Relaxed structures: Sn2GeSi

Biaxial strain was applied to Sn2GeSi in the (001) plane. Positive strain is tensile. The atoms and the rest of the lattice relaxed, so that the only stress is the imposed one.

Sn2GeSi (P-4m2), -0.5% biaxial strain in the (001) plane, relaxed in PBEsol (VASP):
{"group": "P-4m2", "cell": {"a": 4.263, "c": 6.071}, "sites": [["Ge", "1d", 0, 0, 0.5], ["Si", "1b", 0.5, 0.5, 0], ["Sn", "2g", 0, 0.5, 0.7544]]}

Sn2GeSi (P-4m2), -1% biaxial strain in the (001) plane, relaxed in PBEsol (VASP):
{"group": "P-4m2", "cell": {"a": 4.242, "c": 6.098}, "sites": [["Ge", "1d", 0, 0, 0.5], ["Si", "1b", 0.5, 0.5, 0], ["Sn", "2g", 0, 0.5, 0.7544]]}

Sn2GeSi (P-4m2), -1.5% biaxial strain in the (001) plane, relaxed in PBEsol (VASP):
{"group": "P-4m2", "cell": {"a": 4.22, "c": 6.124}, "sites": [["Ge", "1d", 0, 0, 0.5], ["Si", "1b", 0.5, 0.5, 0], ["Sn", "2g", 0, 0.5, 0.7544]]}

Sn2GeSi (P-4m2), -1.5% biaxial strain in the (001) plane, other dimensions held, relaxed in PBEsol (VASP):
{"group": "P-4m2", "cell": {"a": 4.22, "c": 6.042}, "sites": [["Ge", "1d", 0, 0, 0.5], ["Si", "1b", 0.5, 0.5, 0], ["Sn", "2g", 0, 0.5, 0.7544]]}
